Relaxed structures from a DFT study of K on Al's site in AlAs (F-43m)

They can include metastable forms and reference structures, such as a clean host or a free molecule. Learned potentials proposed many of the starting structures, and made any amorphous part.

A periodic cell (Al63As64K, charge +1, atomic moments summing to 0.5 μB), relaxed in r2SCAN:
128
Lattice="-11.3574 0 11.3574 0 11.3574 11.3574 -11.3574 11.3574 0" pbc="T T T"
K -10.954 10.801 0.427
Al -2.856 5.68 2.835
Al -5.688 8.515 2.835
Al -2.958 0.066 2.909
Al -0.063 2.925 2.888
Al -8.427 11.356 2.93
As -7.112 7.104 4.249
As -9.965 9.945 4.245
As -4.276 4.263 4.253
As -12.792 12.781 4.265
Al -5.693 0.026 5.678
Al -2.863 2.851 5.681
Al -11.35 5.619 5.729
Al -5.69 5.683 5.672
Al -0.031 5.662 5.669
Al -8.528 8.517 5.671
Al -2.849 8.518 5.669
Al -5.64 11.336 5.722
Al -11.376 11.356 5.689
Al -8.52 14.185 5.697
As -7.111 4.266 7.086
As -9.949 7.106 7.09
As -4.271 7.105 7.09
As -12.789 9.931 7.099
As -7.115 9.935 7.094
As -15.622 12.779 7.098
As -9.95 12.77 7.101
As -12.792 15.612 7.101
Al -8.452 0.073 8.406
Al -5.678 2.856 8.497
Al -8.529 5.686 8.503
Al -2.856 5.682 8.503
Al -11.368 8.511 8.523
Al -5.693 8.518 8.51
Al -8.527 11.349 8.522
Al -14.206 11.355 8.517
Al -11.372 14.189 8.518
Al -5.665 14.173 8.524
Al -8.519 16.999 8.51
As -9.965 4.271 9.905
As -12.786 7.09 9.936
As -7.112 7.1 9.931
As -15.621 9.932 9.935
As -9.948 9.932 9.938
As -4.279 9.953 9.919
As -18.447 12.786 9.924
As -12.785 12.77 9.937
As -7.109 12.771 9.937
As -15.617 15.617 9.928
As -9.95 15.608 9.938
As -12.783 18.465 9.931
Al -8.469 2.931 11.282
Al -5.698 5.666 11.327
Al -2.952 8.452 11.307
Al -17.031 11.359 11.345
Al -14.203 14.192 11.349
Al -11.371 17.028 11.348
Al -11.366 5.672 11.358
Al -14.201 8.509 11.356
Al -8.531 8.512 11.356
Al -11.365 11.349 11.358
Al -5.697 11.347 11.361
Al -8.527 14.186 11.357
Al -5.635 16.974 11.369
As -12.812 4.262 12.757
As -15.629 7.099 12.773
As -9.95 7.094 12.773
As -18.471 9.943 12.756
As -12.784 9.931 12.774
As -7.114 9.931 12.777
As -15.619 12.772 12.771
As -9.947 12.771 12.775
As -4.287 12.796 12.757
As -18.436 15.634 12.798
As -12.782 15.611 12.771
As -7.119 15.618 12.775
As -15.671 18.401 12.8
As -9.963 18.482 12.755
As -20.973 13.137 13.085
As -13.212 20.938 13.156
Al -8.534 5.684 14.193
Al -11.367 8.511 14.194
Al -5.715 8.506 14.196
Al -14.198 11.351 14.194
Al -8.528 11.353 14.195
Al -17.023 14.185 14.201
Al -11.363 14.188 14.194
Al -5.699 14.203 14.193
Al -14.209 17 14.202
Al -8.53 17.047 14.188
Al -11.388 19.766 14.307
As -12.789 7.094 15.611
As -15.624 9.934 15.606
As -9.947 9.932 15.609
As -12.783 12.774 15.612
As -7.112 12.779 15.61
As -21.284 15.631 15.647
As -15.616 15.595 15.629
As -9.945 15.622 15.6
As -18.463 18.434 15.62
As -18.396 12.784 15.682
As -12.811 18.366 15.698
As -15.668 21.262 15.658
Al -8.531 8.505 17.011
Al -11.36 11.349 17.026
Al -8.529 14.206 17.021
Al -17.041 17.015 17.038
Al -14.197 14.175 17.055
Al -14.211 19.856 17.064
As -12.798 9.952 18.444
As -9.964 12.801 18.434
As -21.282 18.398 18.41
As -18.427 21.261 18.416
As -15.594 12.754 18.483
As -18.447 15.593 18.462
As -12.778 15.577 18.484
As -15.618 18.423 18.464
Al -11.399 8.455 19.766
Al -14.138 11.405 19.937
Al -11.419 14.128 19.934
Al -14.196 17.004 19.886
Al -17.017 19.857 19.872
As -20.923 20.958 20.877
As -15.593 15.571 21.302
As -18.383 18.365 21.269
As -12.682 12.674 21.392
Al -14.142 14.123 22.659
Al -19.771 19.771 22.688

A periodic cell (Al63As64K, charge -2), relaxed in r2SCAN:
128
Lattice="-11.3574 0 11.3574 0 11.3574 11.3574 -11.3574 11.3574 0" pbc="T T T"
Al -5.652 5.659 0.01
As -9.943 9.921 4.24
As -12.782 12.758 4.241
As -4.248 4.253 4.263
As -7.091 7.094 4.26
Al -11.343 5.66 5.699
Al -5.67 5.672 5.683
Al -8.518 8.521 5.672
Al -17.018 11.345 5.691
Al -5.611 11.347 5.742
Al -11.348 11.352 5.664
Al -14.178 14.183 5.676
Al -11.344 17.073 5.734
As -7.089 4.252 7.104
As -9.919 7.094 7.106
As -4.252 7.092 7.101
As -12.763 9.93 7.101
As -7.085 9.923 7.103
As -15.602 12.778 7.107
As -9.928 12.769 7.097
As -12.773 15.615 7.103
Al -14.181 5.653 8.528
Al -8.514 5.665 8.533
Al -11.345 8.507 8.526
Al -5.667 8.516 8.53
Al -14.185 11.348 8.523
Al -8.501 11.352 8.518
Al -17.033 14.183 8.532
Al -11.344 14.196 8.517
Al -14.182 17.031 8.527
As -9.935 4.236 9.934
As -12.761 7.083 9.949
As -7.081 7.089 9.938
As -15.607 9.931 9.946
As -9.92 9.93 9.948
As -4.239 9.922 9.942
As -18.468 12.759 9.928
As -12.764 12.774 9.946
As -7.078 12.765 9.946
As -15.605 15.615 9.936
As -9.924 15.613 9.943
As -12.771 18.455 9.937
Al -11.34 5.651 11.371
Al -14.184 8.508 11.365
Al -8.498 8.5 11.37
Al -5.647 11.341 11.366
Al -17.045 11.352 11.362
Al -11.342 11.351 11.367
Al -14.192 14.195 11.366
Al -8.5 14.19 11.361
Al -19.793 14.264 11.374
Al -11.349 17.043 11.36
Al -16.977 17.071 11.364
Al -14.191 19.858 11.395
K -22.305 11.611 11.762
As -12.778 4.237 12.776
As -15.604 7.094 12.792
As -9.92 7.08 12.79
As -18.469 9.923 12.769
As -12.761 9.93 12.79
As -7.078 9.924 12.79
As -15.612 12.768 12.782
As -9.918 12.769 12.791
As -4.234 12.764 12.785
As -12.766 15.613 12.786
As -7.084 15.608 12.79
As -18.36 15.685 12.759
As -15.601 18.445 12.79
As -9.93 18.46 12.778
As -12.9 21.159 12.885
As -20.691 13.368 13.378
Al -14.177 5.666 14.197
Al -17.036 8.522 14.193
Al -11.34 8.501 14.213
Al -8.496 11.342 14.214
Al -14.191 11.351 14.21
Al -17.04 14.19 14.208
Al -11.349 14.189 14.21
Al -5.658 14.176 14.194
Al -19.857 16.999 14.21
Al -14.188 17.029 14.216
Al -8.518 17.036 14.192
Al -11.417 19.845 14.199
Al -17.014 19.856 14.215
Al -14.206 22.638 14.202
Al -19.782 11.369 14.287
Al -22.695 14.265 14.275
As -12.771 7.09 15.63
As -15.606 9.924 15.627
As -9.919 9.923 15.632
As -12.764 12.765 15.633
As -7.08 12.772 15.63
As -15.601 15.598 15.628
As -9.921 15.608 15.625
As -18.442 18.435 15.624
As -18.352 12.749 15.715
As -21.309 15.685 15.707
As -12.757 18.41 15.66
As -15.63 21.285 15.656
Al -14.179 8.517 17.046
Al -19.859 14.19 17.027
Al -17.017 17.021 17.05
Al -14.185 19.856 17.041
Al -11.342 11.341 17.064
Al -14.183 14.189 17.06
Al -8.516 14.177 17.052
Al -19.85 19.855 17.053
As -18.409 21.285 18.437
As -12.767 9.923 18.472
As -15.582 12.764 18.485
As -9.924 12.764 18.477
As -18.438 15.598 18.465
As -12.751 15.618 18.455
As -21.274 18.445 18.467
As -15.594 18.441 18.472
Al -14.162 11.379 19.907
Al -17.007 14.188 19.884
Al -11.405 14.162 19.889
Al -19.849 17.03 19.879
Al -22.67 19.859 19.877
Al -17.025 19.856 19.882
Al -19.864 22.638 19.861
As -12.823 12.812 21.246
As -21.179 21.159 21.168
As -15.612 15.618 21.315
As -18.405 18.411 21.31
Al -14.179 14.163 22.663
Al -19.866 19.846 22.652

A periodic cell (Al63As64K, charge -2), relaxed in r2SCAN:
128
Lattice="-11.3574 0 11.3574 0 11.3574 11.3574 -11.3574 11.3574 0" pbc="T T T"
As -9.942 9.937 4.237
As -12.78 12.774 4.239
As -4.26 4.259 4.256
As -7.099 7.1 4.256
Al -5.753 11.351 5.601
Al -5.679 5.682 5.677
Al -0.009 5.662 5.655
Al -8.529 8.528 5.664
Al -11.363 11.351 5.654
Al -14.189 14.185 5.665
As -7.099 4.259 7.096
As -9.934 7.105 7.085
As -4.256 7.103 7.1
As -12.784 9.934 7.086
As -7.106 9.932 7.088
As -15.619 12.781 7.092
As -9.944 12.775 7.085
As -12.786 15.616 7.094
Al -8.529 5.675 8.515
Al -11.366 8.509 8.505
Al -5.669 8.533 8.522
Al -14.204 11.35 8.508
Al -8.518 11.359 8.507
Al -17.046 14.185 8.523
Al -11.357 14.197 8.508
Al -14.182 17.05 8.528
As -9.931 4.245 9.934
As -12.786 7.086 9.925
As -7.103 7.105 9.922
As -15.624 9.932 9.928
As -9.944 9.937 9.927
As -4.234 9.935 9.944
As -18.471 12.773 9.933
As -12.783 12.776 9.929
As -7.095 12.776 9.932
As -15.617 15.617 9.924
As -9.94 15.616 9.932
As -12.769 18.476 9.942
Al -11.367 5.658 11.344
Al -5.696 5.667 11.344
Al -14.205 8.508 11.348
Al -17.055 11.349 11.35
Al -8.521 8.516 11.351
Al -11.362 11.355 11.351
Al -5.661 11.36 11.353
Al -19.896 14.167 11.407
Al -14.203 14.197 11.354
Al -8.514 14.198 11.352
Al -11.354 17.049 11.357
Al -5.728 17.075 11.361
Al -14.192 19.863 11.427
As -12.777 4.246 12.781
As -15.625 7.103 12.78
As -9.947 7.093 12.765
As -18.47 9.934 12.771
As -12.784 9.936 12.769
As -7.098 9.939 12.768
As -21.281 12.803 12.787
As -15.624 12.774 12.768
As -9.941 12.777 12.772
As -4.239 12.763 12.79
As -18.457 15.624 12.756
As -12.779 15.617 12.771
As -7.104 15.616 12.784
As -15.656 18.423 12.762
As -9.933 18.463 12.777
As -12.865 21.192 12.889
Al -19.924 11.394 14.142
Al -14.196 5.674 14.185
Al -8.525 5.665 14.185
Al -17.044 8.527 14.186
Al -11.36 8.515 14.192
Al -14.204 11.358 14.196
Al -8.519 11.353 14.194
Al -22.662 14.166 14.172
Al -17.055 14.197 14.182
Al -11.361 14.198 14.198
Al -5.671 14.188 14.187
Al -14.21 17.037 14.188
Al -8.525 17.038 14.189
Al -17.039 19.865 14.191
Al -11.392 19.874 14.188
Al -14.194 22.645 14.211
As -12.789 7.104 15.61
As -15.621 9.931 15.609
As -9.943 9.937 15.616
As -18.497 12.775 15.57
As -12.779 12.775 15.619
As -7.104 12.783 15.609
As -21.31 15.621 15.609
As -15.626 15.61 15.602
As -9.93 15.616 15.609
As -18.466 18.448 15.601
As -12.787 18.457 15.6
As -15.649 21.288 15.635
Al -14.188 8.531 17.046
Al -5.679 11.357 17.025
Al -19.884 14.196 17.013
Al -14.208 14.2 17.039
Al -8.526 14.187 17.043
Al -17.044 17.029 17.023
Al -11.353 17.081 16.978
Al -19.875 19.863 17.031
Al -14.208 19.863 17.025
Al -11.358 11.359 17.053
As -15.725 12.76 18.343
As -18.465 15.608 18.442
As -12.756 15.692 18.359
As -21.305 18.416 18.408
As -15.618 18.439 18.448
As -18.425 21.289 18.414
As -12.765 9.933 18.481
As -9.921 12.761 18.478
Al -14.296 11.386 19.773
Al -11.369 14.271 19.793
Al -17.028 14.2 19.862
Al -19.878 17.034 19.858
Al -14.205 17.002 19.864
Al -22.639 19.854 19.872
Al -17.041 19.862 19.859
Al -19.848 22.643 19.871
As -13.399 13.403 20.671
As -21.153 21.165 21.187
As -15.705 15.689 21.315
As -18.457 18.447 21.28
K -11.788 11.594 22.235
Al -14.272 14.266 22.704
Al -19.867 19.862 22.678

A periodic cell (Al26As27K, charge -2), relaxed in r2SCAN:
54
Lattice="-8.5181 0 8.5181 0 8.5181 8.5181 -8.5181 8.5181 0" pbc="T T T"
As -7.1 7.092 4.232
As -9.935 9.943 4.249
As -4.24 4.268 4.254
Al -5.658 5.704 5.673
Al -8.508 8.508 5.66
Al -11.323 11.37 5.692
As -7.064 4.257 7.087
As -9.933 7.076 7.082
As -4.218 7.09 7.111
As -12.762 9.942 7.082
As -7.085 9.927 7.095
As -9.908 12.817 7.104
K -8.601 0.774 8.414
Al -8.503 5.661 8.512
Al -11.352 8.507 8.509
Al -5.648 8.51 8.518
Al -14.111 11.406 8.547
Al -8.502 11.369 8.511
Al -11.271 14.254 8.586
As -9.93 4.255 9.948
As -12.782 7.087 9.912
As -7.072 7.08 9.94
As -9.918 9.929 9.931
As -12.694 12.82 9.921
As -7.097 12.819 9.916
As -9.915 15.69 9.912
As -4.243 9.947 9.95
As -15.232 10.315 10.302
Al -14.182 8.503 11.349
Al -5.683 11.376 11.336
Al -8.567 14.272 11.267
Al -11.322 16.982 11.332
Al -11.339 5.704 11.355
Al -8.495 8.509 11.364
Al -11.358 11.333 11.375
Al -16.987 11.407 11.42
Al -14.16 14.165 11.372
As -9.902 12.84 12.686
As -9.9 7.09 12.796
As -12.773 9.856 12.762
As -7.065 9.942 12.774
As -15.612 12.822 12.838
As -12.758 15.633 12.77
Al -8.514 11.436 14.105
Al -11.347 8.513 14.183
Al -14.161 11.334 14.175
Al -11.362 14.157 14.17
Al -14.193 16.98 14.21
Al -16.945 14.256 14.264
As -10.444 10.492 15.085
As -12.846 12.84 15.63
As -15.614 15.69 15.616
Al -11.429 11.433 17.016
Al -14.266 14.27 16.962

A periodic cell (Al26As27K), relaxed in r2SCAN:
54
Lattice="-8.5181 0 8.5181 0 8.5181 8.5181 -8.5181 8.5181 0" pbc="T T T"
Al -2.779 5.427 2.852
Al -5.582 8.079 2.956
Al -8.398 11.334 3.099
As -4.239 4.09 4.302
As -9.897 9.838 4.321
As -7.096 6.898 4.384
Al -2.914 8.221 5.63
Al -11.355 5.657 5.706
Al -8.475 8.429 5.746
Al -5.691 5.424 5.764
Al -11.294 11.267 5.764
Al -5.729 11.427 5.772
Al -8.475 14.277 5.839
As -4.323 6.951 7.118
As -7.08 9.895 7.14
As -9.913 12.764 7.15
As -7.124 3.997 7.205
As -9.891 7.002 7.168
As -12.738 9.841 7.161
Al -5.677 8.443 8.541
Al -2.988 11.294 8.459
Al -5.783 14.235 8.492
K -8.458 1.027 8.603
Al -8.49 5.533 8.57
Al -11.313 8.43 8.581
Al -8.504 11.328 8.56
Al -11.222 14.278 8.586
Al -13.963 11.334 8.662
As -9.857 3.998 9.937
As -9.842 15.723 9.904
As -12.674 6.897 9.959
As -7.102 7.022 9.959
As -4.255 9.846 9.971
As -9.923 9.895 9.982
As -7.095 12.759 9.966
As -12.673 12.9 9.956
As -14.849 10.197 10.732
Al -11.29 11.428 11.333
Al -8.568 14.234 11.28
Al -8.518 8.444 11.383
Al -5.704 11.269 11.356
Al -14.156 14.21 11.423
Al -11.298 16.931 11.359
As -12.949 10.13 12.629
As -9.942 6.954 12.738
As -9.902 12.847 12.749
As -7.089 9.846 12.806
As -12.749 15.63 12.83
As -15.623 12.899 12.907
Al -8.601 11.293 14.072
Al -14.219 16.931 14.282
As -10.59 10.212 14.99
As -12.83 12.847 15.677
As -15.677 15.723 15.736

A periodic cell (Al26As27K, charge +2), relaxed in r2SCAN:
54
Lattice="-8.5181 0 8.5181 0 8.5181 8.5181 -8.5181 8.5181 0" pbc="T T T"
K -7.787 8.027 0.62
Al -2.933 5.691 2.775
Al -0.12 2.974 2.872
As -4.322 4.252 4.189
As -7.136 7.148 4.171
As -9.957 9.913 4.184
Al -0.2 5.579 5.548
Al -2.953 2.769 5.58
Al -5.722 5.693 5.589
Al -8.527 8.537 5.643
Al -11.296 5.659 5.697
As -4.303 7.098 7.02
As -10.007 12.651 7.009
As -7.113 4.31 7.064
As -9.933 7.144 7.084
As -12.871 9.901 7.087
As -7.095 9.94 7.053
Al -2.914 5.609 8.305
Al -5.637 2.974 8.444
Al -8.519 5.715 8.496
Al -11.379 8.534 8.49
Al -5.685 8.508 8.476
Al -8.532 11.321 8.472
As -9.972 4.321 9.896
As -12.866 7.146 9.872
As -7.097 7.117 9.908
As -9.951 9.935 9.906
As -4.28 9.941 9.874
As -7.135 12.771 9.87
As -12.701 12.804 10.046
As -10.345 15.187 10.147
As -15.161 10.531 10.438
Al -5.646 5.779 11.327
Al -8.53 8.504 11.319
Al -2.905 8.532 11.296
Al -5.72 11.337 11.298
Al -11.266 11.327 11.426
Al -8.533 14.065 11.42
Al -14.021 8.595 11.523
As -9.991 7.088 12.692
As -7.134 9.928 12.735
As -15.441 12.788 12.787
As -12.717 15.603 12.791
As -12.58 9.919 12.929
As -9.874 12.691 12.896
Al -5.71 8.504 14.095
Al -11.172 8.513 14.346
Al -8.509 11.221 14.323
Al -14.082 11.315 14.252
As -15.368 15.116 15.125
As -12.613 12.684 15.636
As -9.691 9.732 15.835
Al -11.205 11.217 17.008
Al -14.099 14.041 16.974

A periodic cell (Al63As64K, charge +2), relaxed in r2SCAN:
128
Lattice="-11.3574 0 11.3574 0 11.3574 11.3574 -11.3574 11.3574 0" pbc="T T T"
Al -5.589 5.623 0.055
K -10.81 10.939 0.501
Al -2.888 0.058 2.911
Al -5.652 2.845 2.863
Al -0.033 2.947 2.933
Al -8.486 5.678 2.864
Al -2.824 5.686 2.864
Al -5.66 8.521 2.861
Al -11.333 8.425 2.955
As -4.234 4.26 4.281
As -7.074 7.103 4.278
As -9.916 9.959 4.269
As -12.743 12.776 4.293
Al -8.488 2.844 5.699
Al -5.656 5.676 5.697
Al -14.144 8.509 5.74
Al -8.487 8.52 5.696
Al -2.827 8.512 5.691
Al -17 11.398 5.703
Al -11.322 11.362 5.721
Al -14.182 14.201 5.704
Al -8.46 14.193 5.744
Al -11.37 17.035 5.705
Al -11.294 5.626 5.758
Al -5.581 11.331 5.767
As -7.072 4.259 7.119
As -9.903 7.111 7.122
As -4.237 7.093 7.115
As -12.733 9.941 7.138
As -7.077 9.937 7.12
As -15.578 12.78 7.135
As -9.899 12.776 7.133
As -12.749 15.599 7.125
Al -0.047 8.444 8.44
Al -8.435 0.052 8.455
Al -8.487 5.685 8.532
Al -5.658 8.513 8.526
Al -17.012 14.198 8.53
Al -11.323 14.189 8.55
Al -14.189 17.014 8.519
Al -11.364 2.772 8.613
Al -14.137 5.66 8.567
Al -16.96 8.506 8.558
Al -11.314 8.518 8.557
Al -14.156 11.36 8.553
Al -8.477 11.354 8.554
Al -5.61 14.178 8.567
Al -8.466 17.002 8.553
As -9.92 4.278 9.946
As -4.248 9.946 9.937
As -12.735 7.104 9.973
As -7.072 7.102 9.957
As -15.57 9.941 9.975
As -9.9 9.941 9.969
As -18.423 12.771 9.97
As -12.739 12.775 9.968
As -7.059 12.774 9.967
As -15.584 15.596 9.956
As -9.899 15.606 9.967
As -12.756 18.421 9.95
Al -14.095 2.772 11.344
Al -8.422 2.944 11.326
Al -2.899 8.454 11.306
Al -16.997 17.037 11.336
Al -11.316 5.688 11.394
Al -19.748 8.416 11.37
Al -14.15 8.518 11.394
Al -8.483 8.52 11.383
Al -5.648 11.348 11.386
Al -16.988 11.36 11.386
Al -11.319 11.354 11.388
Al -14.157 14.19 11.383
Al -8.478 14.184 11.388
Al -11.327 17.014 11.377
As -12.766 4.28 12.789
As -15.588 7.113 12.804
As -9.901 7.109 12.806
As -12.738 9.941 12.807
As -7.069 9.938 12.804
As -18.446 9.959 12.789
As -15.573 12.775 12.807
As -9.903 12.774 12.803
As -4.24 12.793 12.786
As -12.737 15.605 12.805
As -7.072 15.615 12.804
As -15.616 18.407 12.842
As -9.918 18.461 12.787
As -18.366 15.658 12.852
As -13.147 20.937 13.132
As -20.87 13.236 13.205
Al -11.324 8.52 14.224
Al -14.152 11.354 14.229
Al -8.484 11.359 14.221
Al -16.959 14.194 14.245
Al -11.317 14.184 14.228
Al -14.147 17.007 14.236
Al -19.836 17.073 14.225
Al -17.021 19.881 14.219
Al -19.726 11.389 14.343
As -12.752 7.102 15.634
As -15.589 9.936 15.628
As -9.902 9.938 15.636
As -12.738 12.774 15.646
As -7.07 12.781 15.638
As -9.902 15.615 15.635
As -18.32 12.801 15.741
As -15.556 15.606 15.673
As -21.21 15.659 15.695
As -12.754 18.38 15.722
As -18.4 18.45 15.658
As -15.606 21.255 15.687
Al -19.84 19.879 17.036
Al -11.32 11.347 17.057
Al -14.138 14.18 17.093
Al -16.982 17.031 17.078
As -21.215 18.403 18.44
As -12.771 9.945 18.456
As -15.54 12.761 18.521
As -9.921 12.79 18.469
As -18.386 15.602 18.502
As -12.725 15.585 18.522
As -15.557 18.437 18.5
As -18.372 21.251 18.452
Al -14.095 11.394 19.969
As -20.918 20.91 20.893
As -15.54 15.585 21.336
As -18.336 18.375 21.303
As -12.647 12.674 21.419

A periodic cell (Al26As27K, charge +2), relaxed in r2SCAN:
54
Lattice="-8.5181 0 8.5181 0 8.5181 8.5181 -8.5181 8.5181 0" pbc="T T T"
K -8.062 8.101 0.839
As -7.187 7.153 4.129
As -9.949 9.887 4.095
As -4.33 4.258 4.164
Al -2.91 2.78 5.509
Al -5.759 5.701 5.54
Al -0.187 5.647 5.609
Al -8.568 8.534 5.626
Al -11.383 5.675 5.741
Al -2.715 8.527 5.839
Al -5.662 11.35 5.754
As -7.149 4.341 7.033
As -4.373 7.099 7.008
As -12.817 9.947 7.04
As -10.023 12.666 6.995
As -9.972 7.152 7.085
As -7.162 9.934 7.067
Al -5.629 2.999 8.332
Al -3.002 5.574 8.257
Al -8.552 5.726 8.497
Al -5.746 8.506 8.484
Al -11.4 8.555 8.497
Al -2.754 11.244 8.505
Al -8.586 11.331 8.489
Al -5.663 14.123 8.509
As -9.979 4.309 9.891
As -7.153 7.128 9.932
As -12.858 7.16 9.892
As -4.326 9.928 9.876
As -10.004 9.96 9.94
As -7.19 12.783 9.885
As -12.778 12.812 10.134
As -10.521 15.041 10.19
As -15.07 10.556 10.323
Al -8.569 2.974 11.347
Al -11.439 5.7 11.295
Al -8.58 8.525 11.346
Al -2.995 8.483 11.309
Al -5.752 11.35 11.29
Al -5.76 5.783 11.404
Al -8.619 14.024 11.446
Al -14.041 8.61 11.497
Al -11.324 11.32 11.485
As -10.024 7.108 12.729
As -7.173 9.965 12.739
As -15.576 12.801 12.834
As -12.822 15.615 12.851
As -12.667 9.932 12.971
As -9.95 12.694 12.954
Al -5.763 8.584 14.149
Al -8.564 11.232 14.334
As -15.465 15.311 15.28
As -12.72 12.717 15.674
As -9.754 9.756 15.835

A periodic cell (Al63As64K, charge +2), relaxed in r2SCAN:
128
Lattice="-11.3574 0 11.3574 0 11.3574 11.3574 -11.3574 11.3574 0" pbc="T T T"
Al -5.616 5.632 0.065
K -10.939 10.921 0.473
Al -2.928 0.068 2.93
Al -5.672 2.852 2.873
Al -0.052 2.932 2.919
Al -8.503 5.693 2.871
Al -2.832 5.686 2.871
Al -5.664 8.522 2.873
Al -11.362 8.421 2.978
As -4.246 4.266 4.287
As -7.086 7.11 4.283
As -9.938 9.955 4.278
As -12.766 12.779 4.3
Al -8.499 2.855 5.697
Al -5.665 5.685 5.702
Al -8.501 8.52 5.703
Al -2.833 8.517 5.696
Al -17.022 11.404 5.716
Al -11.344 11.361 5.728
Al -14.195 14.213 5.716
Al -8.488 14.189 5.739
Al -11.386 17.034 5.713
Al -11.315 5.626 5.762
Al -14.175 8.504 5.751
Al -5.611 11.332 5.761
As -7.083 4.268 7.119
As -9.921 7.11 7.124
As -4.247 7.104 7.119
As -12.757 9.939 7.138
As -7.091 9.937 7.126
As -15.591 12.783 7.137
As -9.921 12.777 7.135
As -12.767 15.612 7.14
Al -8.449 0.08 8.454
Al -8.502 5.687 8.533
Al -5.672 8.514 8.535
Al -0.055 8.472 8.455
Al -17.013 14.214 8.53
Al -14.196 17.035 8.533
Al -14.167 5.66 8.571
Al -16.988 8.51 8.566
Al -11.335 8.516 8.558
Al -14.173 11.36 8.556
Al -8.499 11.355 8.556
Al -11.342 14.194 8.555
Al -5.641 14.181 8.566
Al -8.492 17.006 8.561
As -9.942 4.278 9.941
As -4.264 9.954 9.947
As -12.757 7.101 9.972
As -7.088 7.101 9.957
As -15.593 9.944 9.977
As -9.919 9.939 9.97
As -18.427 12.786 9.966
As -12.754 12.775 9.974
As -7.084 12.777 9.972
As -15.59 15.61 9.959
As -9.924 15.615 9.977
As -12.768 18.451 9.969
Al -14.131 2.785 11.345
Al -8.456 2.934 11.318
Al -5.668 5.669 11.339
Al -2.932 8.459 11.327
Al -11.337 5.687 11.391
Al -19.764 8.437 11.381
Al -14.171 8.518 11.394
Al -8.503 8.516 11.382
Al -17.003 11.366 11.388
Al -11.334 11.354 11.392
Al -5.676 11.351 11.392
Al -14.172 14.195 11.384
Al -8.499 14.192 11.394
Al -11.345 17.029 11.387
As -12.785 4.275 12.788
As -15.6 7.111 12.812
As -9.922 7.104 12.805
As -12.757 9.94 12.809
As -7.093 9.938 12.805
As -18.448 9.959 12.798
As -15.592 12.781 12.807
As -9.919 12.778 12.809
As -4.265 12.798 12.79
As -18.402 15.647 12.843
As -12.757 15.616 12.808
As -7.094 15.622 12.815
As -15.651 18.399 12.849
As -9.941 18.481 12.795
As -20.916 13.198 13.167
As -13.204 20.918 13.187
Al -11.342 8.518 14.223
Al -14.171 11.358 14.228
Al -8.504 11.359 14.226
Al -16.992 14.187 14.241
Al -11.335 14.194 14.229
Al -14.181 16.996 14.243
Al -19.868 17.062 14.225
Al -17.061 19.875 14.225
Al -19.763 11.378 14.325
As -12.764 7.103 15.641
As -15.6 9.941 15.637
As -9.925 9.941 15.639
As -12.759 12.782 15.646
As -7.085 12.781 15.644
As -9.919 15.625 15.637
As -18.359 12.791 15.729
As -21.246 15.648 15.691
As -15.596 15.601 15.674
As -18.44 18.445 15.661
As -12.789 18.369 15.733
As -15.644 21.247 15.696
Al -19.871 19.881 17.041
Al -11.337 11.358 17.054
Al -14.169 14.18 17.092
Al -17.015 17.03 17.081
As -12.784 9.959 18.463
As -15.578 12.765 18.514
As -9.94 12.807 18.464
As -18.421 15.604 18.502
As -12.758 15.594 18.514
As -21.245 18.411 18.454
As -15.592 18.436 18.507
As -18.4 21.254 18.455
Al -14.131 11.403 19.958
Al -11.39 14.146 19.955
As -20.924 20.949 20.911
As -15.578 15.593 21.339
As -18.365 18.382 21.313
As -12.694 12.709 21.39

A periodic cell (Al26As27K, charge +2), relaxed in r2SCAN:
54
Lattice="-8.5181 0 8.5181 0 8.5181 8.5181 -8.5181 8.5181 0" pbc="T T T"
Al -0.113 2.882 2.795
Al -5.719 2.982 2.789
Al -3.015 0.19 2.938
Al -8.589 5.596 3.006
As -4.281 4.358 4.228
As -7.155 7.165 4.225
As -9.977 10.005 4.283
Al -5.601 0.249 5.541
Al -5.703 5.758 5.641
Al -2.83 2.996 5.665
Al -11.318 5.598 5.733
Al -8.558 8.554 5.675
Al -5.662 11.31 5.67
Al -8.524 2.747 5.795
As -7.122 4.336 7.044
As -9.963 7.123 7.076
As -4.301 7.164 7.094
As -12.724 10.033 7.067
As -7.144 9.976 7.088
As -9.903 12.927 7.118
Al -5.708 2.906 8.39
Al -14.022 5.602 8.447
Al -11.244 2.736 8.519
Al -8.543 5.702 8.496
Al -2.979 5.69 8.496
Al -11.353 8.559 8.485
Al -5.727 8.554 8.511
Al -8.535 11.414 8.497
K -8.186 16.109 8.852
As -9.985 4.322 9.913
As -7.134 7.126 9.906
As -12.797 7.163 9.884
As -9.945 9.986 9.899
As -4.342 10.015 9.918
As -7.159 12.928 9.869
As -12.823 12.723 9.978
As -15.428 10.223 10.095
As -10.52 15.287 10.469
Al -5.783 5.644 11.28
Al -11.378 5.756 11.332
Al -8.524 8.558 11.313
Al -14.151 8.558 11.394
Al -11.364 11.312 11.387
As -9.933 7.165 12.742
As -7.125 10.038 12.689
As -15.603 12.702 12.73
As -12.717 9.896 12.84
As -12.83 15.448 12.794
As -9.947 12.644 12.88
Al -8.512 5.694 14.052
Al -11.239 8.565 14.313
As -15.069 15.323 15.039
As -12.681 12.63 15.615
As -9.75 9.812 15.801
